Relaxed structures: TiTaAl4

In TiTaAl4, every Ti atom was replaced by Zr, Nb or W. Each began in the structure of TiTaAl4, and the atoms and the lattice relaxed within its symmetry.

ZrTaAl4 (Imma), held on the lattice of TiTaAl4, relaxed in PBE (Quantum ESPRESSO):
{"group": "Imma", "cell": {"a": 3.961, "b": 3.962, "c": 24.555}, "sites": [["Al", "4e", 0, 0.25, 0.1216], ["Al", "4e", 0, 0.25, 0.2904], ["Al", "4e", 0, 0.25, 0.4624], ["Al", "4e", 0, 0.25, 0.621], ["Ta", "4e", 0, 0.25, 0.9543], ["Zr", "4e", 0, 0.25, 0.7999]]}
